Orthorhombic BaSrCuO3 from first principles

BaSrCuO3 was built from BaSrCuO3 (C2/m; itself made from Sr2CuO3 by substitution) by rearranging the Sr and Ba atoms into a pattern of space group Imm2.

How was it computed?
Structure relaxed by PBE in the program VASP. Relaxed separately: the machine-learned potential SevenNet-0+D3(BJ).

Computing times, on virtual CPUs of a shared server
Method | k-points | One run
PBE (VASP) | 7×7×7 | 5 min on 1 CPU
SevenNet-0+D3(BJ) | n/a | under 1 s on 1 CPU
One run is the wall time to compute the 6-atom cell from scratch, at fixed geometry with those k-points, plus any analysis of its bands, orbitals and charges, which differs between methods.

Where are the atoms?
The crystal is orthorhombic (Imm2). Its primitive cell in extended XYZ format, in Å:
6
Lattice="-3.7144 0 0 0 -4.0956 0 -1.8572 2.0477 6.4764" pbc="T T T"
O -3.714 -2.051 0.075
O -1.857 -2.051 4.479
O -3.714 -0.003 1.919
Cu -1.857 -2.051 6.465
Sr -1.857 -2.051 1.854
Ba -3.714 -0.003 4.558

Ba has 7 O at 2.64 to 2.77 Å; Sr has 7 O at 2.57 to 2.77 Å; Cu has 4 O at 1.93 to 2.05 Å.

What does the calculation predict?
Property | PBE | SevenNet-0+D3(BJ)
Formation energy (eV/atom) | −1.991 | −2.107
Volume per atom (Å³) | 16.42 | 15.87
Bulk modulus (GPa) | n/a | 94

It has no band gap in PBE. mBJ in the program VASP has no result, as it failed a test of convergence.

What is known of its stability?
At 0 K, SevenNet-0+D3(BJ) finds no imaginary vibration in a supercell of 48 atoms.